Magnetic moments of CuCrV2O6 (C2)

The starting structure is that of CrVO3 (C2), with the Cr on one of its sites replaced by Cu.

Method
VASP relaxed the atoms and the lattice in PBE+U, with PBE PAW potentials (O, V_pv, Cr_pv, Cu), a 520 eV cutoff, Gaussian smearing of 0.05 eV, U = 3.25 eV on V d, U = 3.7 eV on Cr d and 5×5×3 k-points along the computed cell's own vectors. r2SCAN was run once at that geometry, with no U, from the same starting spins. Its potential for Cr has the 3p shell in the core. The spins are collinear and spin–orbit coupling is left out, so no moment has an orbital part. An atom's moment is the part within a sphere round it, so the atoms' moments needn't add up to the cell's. In a test, such moments on V to Ni lay typically 0.2 to 0.4 μB from measured ordered moments. In a test, a search of spin orders like the one below ended with antiparallel spins for three in four known antiferromagnets, and with parallel ones for seven in eight ferromagnets.

Computing times, on virtual CPUs of a shared server
Method | k-points | Work | Runs | Total CPU time
PBE+U (VASP) | 5×5×3 | 1 cell of 20 atoms, relaxed | 6 | 6.2 h
r2SCAN (VASP) | 5×5×3 | 1 cell of 20 atoms, fixed geometry | 1 | 2.6 h
A total includes any relaxation, mostly from another method's geometry, and further runs for band edges, spin states, other properties or references, whose cells and meshes can differ.

In a metal, r2SCAN tends to overstate moments. The PBE+U formation energy is against the pure elements, each relaxed by the same method but with no U on V or Cr. It includes the fitted corrections of Wang et al. (2021) that the Materials Project uses: −0.687 eV for each O, −1.700 eV for each V and −1.999 eV for each Cr. In a test on known compounds, such values lay typically 0.05 eV per atom from measured enthalpies, and over 0.18 in one case of ten. It doesn't show whether the crystal is stable against other compounds.

Structure
The crystal is monoclinic, C2 (No. 5), with a = 9.865 Å, b = 5.010 Å, c = 8.881 Å, β = 108.7°. These and the sites are of the conventional cell, and the computed one has 20 atoms.

Element | Site | Position | Spin moment in PBE+U (μB) | Spin moment in r2SCAN (μB)
O | 4c | 0.4937, 0.0583, 0.3546 | −0.10 | −0.08
O | 4c | 0.0076, 0.0074, 0.8482 | −0.10 | −0.02
O | 2a | 0, 0.5708, 0 | −0.21 | 0.02
O | 4c | 0.2379, 0.1851, 0.7426 | −0.09 | −0.04
O | 4c | 0.2471, 0.2258, 0.4006 | −0.09 | 0.02
O | 4c | 0.2610, 0.2088, 0.0954 | −0.06 | −0.05
O | 2b | 0, 0.0768, 1/2 | −0.04 | −0.02
V | 4c | 0.3887, 0.3723, 0.2926 | 1.19 | 1.19
V | 4c | 0.1503, 0.8653, 0.0561 | 1.76 | 1.55
Cr | 4c | 0.1479, 0.3830, 0.5428 | 2.94 | 2.87
Cu | 4c | 0.0821, 0.3656, 0.1973 | −0.50 | 0.24

Results
Net spin moment of the 20-atom cell: PBE+U gives 10.00 μB, r2SCAN gives 11.89 μB
Formation energy: PBE+U gives −2.099 eV/atom
Volume: PBE+U gives 10.39 Å³ per atom

In PBE+U the state given has antiparallel spins that don't cancel, and no gap or one of under 0.1 eV. Its spins started with sizes of 3 μB on V, 4 μB on Cr and 1 μB on Cu. The crystal was first relaxed from a start with parallel spins, and two other patterns of signs were then tried at that geometry. The first state is the one given. The nearest other had antiparallel spins that cancel, and lay 33 meV per atom of Cr, Cu or V above it. An order that wasn't tried may lie lower. The relaxation kept the symmetry of the atoms and their starting spins. Any distortions of under 0.02 Å were then averaged out. r2SCAN reached another spin state than PBE+U did.